Computed properties of La2AuGe (P4/mmm)

The starting structure is a calculated one from the Alexandria database (agm001113971).

How was it computed?
We optimised the atoms and lattice with plane-wave r2SCAN in our DFT code, keeping the symmetry. We then ran the hybrid HSE06 (our DFT code) on the result. For comparison we relaxed it with PBEsol (our DFT code) and the machine-learned potential MACE-MPA-0.

Computing times, on virtual CPUs of a shared AMD EPYC server
Method | k-points | One run
r2SCAN (our DFT code) | 10×10×5 | 35 s on 1 CPU
r2SCAN (VASP) | 10×10×5 | not given
PBEsol (our DFT code) | 10×10×5 | 21 s on 1 CPU
r2SCAN+SOC (our DFT code) | 10×10×5 | 63 s on 1 CPU
OFR2 (VASP) | 10×10×5 | not given
HSE06 (our DFT code) | 10×10×5 | 72 s on 6 CPUs
MACE-MPA-0 | n/a | under 1 s on 1 CPU
One run is the wall time to compute the 4-atom cell from scratch, at fixed geometry with those k-points, plus any analysis of its bands, orbitals and charges, which differs between methods.

The Fermi velocity is from interpolated bands, which at times puts it 10 to 20% too low. HSE06 tends to make a metal's bands too wide and its moments too large, so a GGA is often nearer to measurement. The density of states is a broadened average over interpolated bands, and can be 20% or more from the value at the Fermi level itself.

Where are the atoms?
The crystal is tetragonal (P4/mmm). Its primitive cell in POSCAR format:
La2AuGe
1.0
3.7653 0 0
0 3.7653 0
0 0 7.5327
Ge La Au
1 2 1
Direct
0.5 0.5 0.5
0 0 0.2572
0 0 0.7428
0.5 0.5 0

What is known of its stability?
At 0 K, PBEsol finds no imaginary vibration at the zone centre, though MACE-MPA-0 finds a vibration that is very soft or unstable.

What does the calculation predict?
Property | r2SCAN | HSE06 | PBEsol | MACE-MPA-0
Formation energy (eV/atom) | −0.820 | n/a | −0.739 | −0.752
Volume per atom (Å³) | 26.70 | n/a | 25.36 | 26.90
Bulk modulus (GPa) | n/a | n/a | 68 | 62
Density of states at E_F (states/eV per atom) | 0.86 | 0.62 | 0.75 | n/a
Highest phonon at Γ (cm⁻¹) | n/a | n/a | 149 | 121
Mean Fermi velocity (10⁵ m/s) | 3.6 | 4.5 | 3.7 | n/a

It has no band gap in r2SCAN, and the states at the Fermi level are mainly La d and Ge p. It has none in HSE06 either.